Relaxed structures: BaPd2Al5

Films of BaPd2Al5 were cut with (010) or (100) faces. Each has the bulk's composition, and bare surfaces. Indices refer to the conventional cell of the ordered crystal (Immm). The in-plane lattice was held at the bulk's, and all atoms relaxed.

BaPd2Al5 (Immm), relaxed in r2SCAN+rVV10:
{"group": "Immm", "cell": {"a": 4.194, "b": 7.332, "c": 10.219}, "sites": [["Al", "2d", 0, 0.5, 0], ["Al", "8l", 0, 0.1867, 0.3407], ["Ba", "2a", 0, 0, 0], ["Pd", "4j", 0, 0.5, 0.2327]]}

The (010) surface of BaPd2Al5 (Immm), 11.0 Å film, relaxed in r2SCAN:
24
Lattice="4.2074 0 0 0 10.2692 0 0 0 23.0507" pbc="T T F"
Al 2.104 1.407 6.665
Al 2.104 8.862 6.665
Al 0 0 7.575
Ba 2.104 5.135 7.583
Pd 0 2.374 7.885
Pd 0 7.895 7.885
Al 2.104 1.924 9.246
Al 2.104 8.346 9.246
Al 0 3.651 10.132
Al 0 6.618 10.132
Ba 0 0 11.525
Pd 2.104 2.785 11.525
Al 2.104 5.135 11.525
Pd 2.104 7.484 11.525
Al 0 3.651 12.919
Al 0 6.618 12.919
Al 2.104 1.924 13.804
Al 2.104 8.346 13.804
Pd 0 2.374 15.165
Pd 0 7.895 15.165
Al 0 0 15.476
Ba 2.104 5.135 15.468
Al 2.104 1.407 16.386
Al 2.104 8.862 16.386

The (010) surface of BaPd2Al5 (Immm), 11.0 Å film, relaxed in PBEsol:
24
Lattice="4.1743 0 0 0 10.1859 0 0 0 23.0507" pbc="T T F"
Al 2.087 1.425 6.653
Al 2.087 8.761 6.653
Al 0 0 7.718
Ba 2.087 5.093 7.692
Pd 0 2.376 7.885
Pd 0 7.81 7.885
Al 2.087 1.746 9.277
Al 2.087 8.44 9.277
Al 0 3.591 10.126
Al 0 6.595 10.126
Ba 0 0 11.525
Pd 2.087 2.739 11.525
Al 2.087 5.093 11.525
Pd 2.087 7.447 11.525
Al 0 3.591 12.925
Al 0 6.595 12.925
Al 2.087 1.746 13.774
Al 2.087 8.44 13.774
Pd 0 2.376 15.166
Pd 0 7.81 15.166
Al 0 0 15.332
Ba 2.087 5.093 15.359
Al 2.087 1.425 16.398
Al 2.087 8.761 16.398

The (010) surface of BaPd2Al5 (Immm), 11.0 Å film, relaxed in r2SCAN+rVV10:
24
Lattice="4.194 0 0 0 10.2171 0 0 0 23.0507" pbc="T T F"
Al 2.097 1.404 6.656
Al 2.097 8.813 6.656
Al 0 0 7.617
Ba 2.097 5.109 7.59
Pd 0 2.373 7.886
Pd 0 7.844 7.886
Al 2.097 1.874 9.25
Al 2.097 8.343 9.25
Al 0 3.625 10.133
Al 0 6.592 10.133
Ba 0 0 11.525
Pd 2.097 2.758 11.525
Al 2.097 5.109 11.525
Pd 2.097 7.459 11.525
Al 0 3.625 12.918
Al 0 6.592 12.918
Al 2.097 1.874 13.801
Al 2.097 8.343 13.801
Pd 0 2.373 15.165
Pd 0 7.844 15.165
Al 0 0 15.434
Ba 2.097 5.109 15.461
Al 2.097 1.404 16.395
Al 2.097 8.813 16.395

The (100) surface of BaPd2Al5 (Immm), 10.4 Å film, relaxed in r2SCAN:
40
Lattice="7.347 0 0 0 10.2692 0 0 0 21.3481" pbc="T T F"
Ba 3.674 5.135 6.247
Al 2.306 1.467 6.55
Al 5.041 1.467 6.55
Al 2.306 8.802 6.55
Al 5.041 8.802 6.55
Pd 0 2.708 6.583
Pd 0 7.561 6.583
Al 0 5.135 6.751
Ba 0 0 8.564
Pd 3.674 2.412 8.632
Al 1.401 3.493 8.563
Al 5.946 3.493 8.563
Al 1.401 6.777 8.563
Al 5.946 6.777 8.563
Pd 3.674 7.857 8.632
Al 3.674 0 8.659
Al 2.291 1.598 10.674
Al 5.056 1.598 10.674
Pd 0 2.752 10.674
Al 0 5.135 10.674
Ba 3.674 5.135 10.674
Pd 0 7.517 10.674
Al 2.291 8.671 10.674
Al 5.056 8.671 10.674
Al 3.674 0 12.689
Pd 3.674 2.412 12.716
Pd 3.674 7.857 12.716
Ba 0 0 12.784
Al 1.401 3.493 12.785
Al 5.946 3.493 12.785
Al 1.401 6.777 12.785
Al 5.946 6.777 12.785
Al 0 5.135 14.597
Al 2.306 1.467 14.799
Al 5.041 1.467 14.799
Pd 0 2.708 14.765
Pd 0 7.561 14.765
Al 2.306 8.802 14.799
Al 5.041 8.802 14.799
Ba 3.674 5.135 15.101

The (100) surface of BaPd2Al5 (Immm), 10.4 Å film, relaxed in PBEsol:
40
Lattice="7.3042 0 0 0 10.1859 0 0 0 21.3481" pbc="T T F"
Ba 3.652 5.093 6.32
Al 2.275 1.458 6.585
Al 5.029 1.458 6.585
Pd 0 2.678 6.62
Pd 0 7.508 6.62
Al 2.275 8.728 6.585
Al 5.029 8.728 6.585
Al 0 5.093 6.684
Ba 0 0 8.58
Pd 3.652 2.406 8.646
Al 1.4 3.506 8.583
Al 5.904 3.506 8.583
Al 1.4 6.68 8.583
Al 5.904 6.68 8.583
Pd 3.652 7.78 8.646
Al 3.652 0 8.674
Al 2.263 1.567 10.674
Al 5.041 1.567 10.674
Pd 0 2.717 10.674
Al 0 5.093 10.674
Ba 3.652 5.093 10.674
Pd 0 7.469 10.674
Al 2.263 8.619 10.674
Al 5.041 8.619 10.674
Al 3.652 0 12.674
Pd 3.652 2.406 12.702
Pd 3.652 7.78 12.702
Ba 0 0 12.768
Al 1.4 3.506 12.765
Al 5.904 3.506 12.765
Al 1.4 6.68 12.765
Al 5.904 6.68 12.765
Pd 0 2.678 14.728
Al 0 5.093 14.664
Pd 0 7.508 14.728
Al 2.275 1.458 14.764
Al 5.029 1.458 14.764
Al 2.275 8.728 14.764
Al 5.029 8.728 14.764
Ba 3.652 5.093 15.028

The (100) surface of BaPd2Al5 (Immm), 10.4 Å film, relaxed in r2SCAN+rVV10:
40
Lattice="7.3326 0 0 0 10.2171 0 0 0 21.3481" pbc="T T F"
Ba 3.666 5.109 6.251
Al 2.3 1.462 6.556
Al 5.032 1.462 6.556
Pd 0 2.689 6.592
Pd 0 7.528 6.592
Al 2.3 8.755 6.556
Al 5.032 8.755 6.556
Al 0 5.109 6.728
Ba 0 0 8.569
Pd 3.666 2.408 8.636
Al 1.398 3.489 8.569
Al 5.935 3.489 8.569
Al 1.398 6.728 8.569
Al 5.935 6.728 8.569
Pd 3.666 7.809 8.636
Al 3.666 0 8.66
Al 2.285 1.584 10.674
Al 5.048 1.584 10.674
Pd 0 2.731 10.674
Al 0 5.109 10.674
Ba 3.666 5.109 10.674
Pd 0 7.486 10.674
Al 2.285 8.633 10.674
Al 5.048 8.633 10.674
Al 3.666 0 12.688
Pd 3.666 2.408 12.712
Pd 3.666 7.809 12.712
Ba 0 0 12.779
Al 1.398 3.489 12.78
Al 5.935 3.489 12.78
Al 1.398 6.728 12.78
Al 5.935 6.728 12.78
Al 0 5.109 14.62
Al 2.3 1.462 14.792
Al 5.032 1.462 14.792
Pd 0 2.689 14.757
Pd 0 7.528 14.757
Al 2.3 8.755 14.792
Al 5.032 8.755 14.792
Ba 3.666 5.109 15.097
